Relaxed structures: Sc2GeSb2Te7

In Sc2GeSb2Te7, every Sc atom was replaced by Ga, In or Bi. Each began in the structure of Sc2GeSb2Te7, and the atoms and the lattice relaxed within its symmetry.

Ga2GeSb2Te7 (P-3m1), relaxed in r2SCAN+rVV10:
{"group": "P-3m1", "cell": {"a": 4.142, "c": 23.633}, "sites": [["Ga", "2d", "1/3", "2/3", 0.3487], ["Ge", "1b", 0, 0, 0.5], ["Sb", "2d", "1/3", "2/3", 0.0865], ["Te", "1a", 0, 0, 0], ["Te", "2c", 0, 0, 0.2922], ["Te", "2d", "1/3", "2/3", 0.5702], ["Te", "2d", "1/3", "2/3", 0.8392]]}

Ga2GeSb2Te7 (P-3m1), relaxed in rVV10:
{"group": "P-3m1", "cell": {"a": 4.262, "c": 23.458}, "sites": [["Ga", "2d", "1/3", "2/3", 0.3438], ["Ge", "1b", 0, 0, 0.5], ["Sb", "2d", "1/3", "2/3", 0.0887], ["Te", "1a", 0, 0, 0], ["Te", "2c", 0, 0, 0.2853], ["Te", "2d", "1/3", "2/3", 0.5722], ["Te", "2d", "1/3", "2/3", 0.8356]]}

In2GeSb2Te7 (P-3m1), relaxed in rVV10:
{"group": "P-3m1", "cell": {"a": 4.363, "c": 23.647}, "sites": [["Ge", "1b", 0, 0, 0.5], ["In", "2d", "1/3", "2/3", 0.3426], ["Sb", "2d", "1/3", "2/3", 0.0861], ["Te", "1a", 0, 0, 0], ["Te", "2c", 0, 0, 0.278], ["Te", "2d", "1/3", "2/3", 0.5716], ["Te", "2d", "1/3", "2/3", 0.8407]]}

Bi2GeSb2Te7 (P-3m1), relaxed in r2SCAN+rVV10 (doubtful: two programs disagree under rVV10):
{"group": "P-3m1", "cell": {"a": 4.315, "c": 24.265}, "sites": [["Bi", "2d", "1/3", "2/3", 0.3452], ["Ge", "1b", 0, 0, 0.5], ["Sb", "2d", "1/3", "2/3", 0.0809], ["Te", "1a", 0, 0, 0], ["Te", "2c", 0, 0, 0.273], ["Te", "2d", "1/3", "2/3", 0.5682], ["Te", "2d", "1/3", "2/3", 0.8497]]}

Bi2GeSb2Te7 (P-3m1), relaxed in rVV10 (doubtful: two programs disagree under rVV10):
{"group": "P-3m1", "cell": {"a": 4.418, "c": 24.148}, "sites": [["Bi", "2d", "1/3", "2/3", 0.3416], ["Ge", "1b", 0, 0, 0.5], ["Sb", "2d", "1/3", "2/3", 0.0829], ["Te", "1a", 0, 0, 0], ["Te", "2c", 0, 0, 0.2681], ["Te", "2d", "1/3", "2/3", 0.5703], ["Te", "2d", "1/3", "2/3", 0.8465]]}

Ga2GeSb2Te7 (P-3m1), held on the lattice of Sc2GeSb2Te7, relaxed in r2SCAN+rVV10:
{"group": "P-3m1", "cell": {"a": 4.201, "c": 24.171}, "sites": [["Ga", "2d", "1/3", "2/3", 0.3516], ["Ge", "1b", 0, 0, 0.5], ["Sb", "2d", "1/3", "2/3", 0.0843], ["Te", "1a", 0, 0, 0], ["Te", "2c", 0, 0, 0.2973], ["Te", "2d", "1/3", "2/3", 0.5682], ["Te", "2d", "1/3", "2/3", 0.8438]]}

Ga2GeSb2Te7 (P-3m1), held on the lattice of Sc2GeSb2Te7, relaxed in rVV10:
{"group": "P-3m1", "cell": {"a": 4.273, "c": 24.249}, "sites": [["Ga", "2d", "1/3", "2/3", 0.3455], ["Ge", "1b", 0, 0, 0.5], ["Sb", "2d", "1/3", "2/3", 0.0867], ["Te", "1a", 0, 0, 0], ["Te", "2c", 0, 0, 0.2891], ["Te", "2d", "1/3", "2/3", 0.5708], ["Te", "2d", "1/3", "2/3", 0.84]]}
